Relaxed structures: Ti2InAl

In Ti2InAl, one Ti atom in 16 was replaced by Nb or Mo. All runs used one cell of 32 atoms, in which the atoms and the lattice relaxed.

Nb substituting for Ti in Ti2InAl (P4/mmm), 1 in 16, relaxed in r2SCAN (VASP):
{"group": "I4mm", "cell": {"a": 8.198, "c": 16.686}, "sites": [["Al", "8d", 0, 0.2502, 0.75], ["Al", "8d", 0, 0.2514, 0.2505], ["In", "8d", 0, 0.2495, 0.5001], ["In", "8d", 0, 0.2505, 0.9995], ["Nb", "2a", 0, 0, 0.135], ["Ti", "2a", 0, 0, 0.3638], ["Ti", "2a", 0, 0, 0.6352], ["Ti", "2a", 0, 0, 0.865], ["Ti", "4b", 0, 0.5, 0.1346], ["Ti", "4b", 0, 0.5, 0.3655], ["Ti", "8c", 0.2495, 0.2495, 0.1348], ["Ti", "8c", 0.2497, 0.2497, 0.8653]]}

Nb substituting for Ti in Ti2InAl (P4/mmm), 1 in 16, relaxed in PBEsol (VASP):
{"group": "I4mm", "cell": {"a": 8.147, "c": 16.492}, "sites": [["Al", "8d", 0, 0.2501, 0.75], ["Al", "8d", 0, 0.2516, 0.2506], ["In", "8d", 0, 0.2494, 0.5001], ["In", "8d", 0, 0.2505, 0.9995], ["Nb", "2a", 0, 0, 0.1347], ["Ti", "2a", 0, 0, 0.3643], ["Ti", "2a", 0, 0, 0.6346], ["Ti", "2a", 0, 0, 0.8656], ["Ti", "4b", 0, 0.5, 0.1341], ["Ti", "4b", 0, 0.5, 0.366], ["Ti", "8c", 0.2492, 0.2492, 0.1342], ["Ti", "8c", 0.2497, 0.2497, 0.8658]]}

Mo substituting for Ti in Ti2InAl (P4/mmm), 1 in 16, relaxed in r2SCAN (VASP):
{"group": "I4mm", "cell": {"a": 8.187, "c": 16.619}, "sites": [["Al", "8d", 0, 0.2481, 0.2504], ["Al", "8d", 0, 0.2505, 0.7493], ["In", "8d", 0, 0.249, 0.9997], ["In", "8d", 0, 0.2501, 0.5009], ["Mo", "2a", 0, 0, 0.1354], ["Ti", "2a", 0, 0, 0.3655], ["Ti", "2a", 0, 0, 0.6351], ["Ti", "2a", 0, 0, 0.8637], ["Ti", "4b", 0, 0.5, 0.1345], ["Ti", "4b", 0, 0.5, 0.3652], ["Ti", "8c", 0.2457, 0.2457, 0.1347], ["Ti", "8c", 0.2498, 0.2498, 0.8653]]}

Mo substituting for Ti in Ti2InAl (P4/mmm), 1 in 16, relaxed in PBEsol (VASP):
{"group": "I4mm", "cell": {"a": 8.136, "c": 16.433}, "sites": [["Al", "8d", 0, 0.2486, 0.2504], ["Al", "8d", 0, 0.2504, 0.7493], ["In", "8d", 0, 0.2491, 0.9996], ["In", "8d", 0, 0.25, 0.5009], ["Mo", "2a", 0, 0, 0.1352], ["Ti", "2a", 0, 0, 0.3657], ["Ti", "2a", 0, 0, 0.6345], ["Ti", "2a", 0, 0, 0.8643], ["Ti", "4b", 0, 0.5, 0.1342], ["Ti", "4b", 0, 0.5, 0.3656], ["Ti", "8c", 0.2455, 0.2455, 0.1342], ["Ti", "8c", 0.2498, 0.2498, 0.8658]]}
